Relaxed structures: Cd2SeTe

In Cd2SeTe, every Cd atom was replaced by Fe, Ni or Zn. Each began in the structure of Cd2SeTe, and the atoms and the lattice relaxed within its symmetry.

Fe2SeTe (P-6m2), held on the lattice of Cd2SeTe, spin-polarized, relaxed in PBE (VASP):
{"group": "P-6m2", "cell": {"a": 4.202, "c": 6.947}, "sites": [["Fe", "2h", "1/3", "2/3", 0.3285], ["Se", "1b", 0, 0, 0.5], ["Te", "1e", "2/3", "1/3", 0]]}
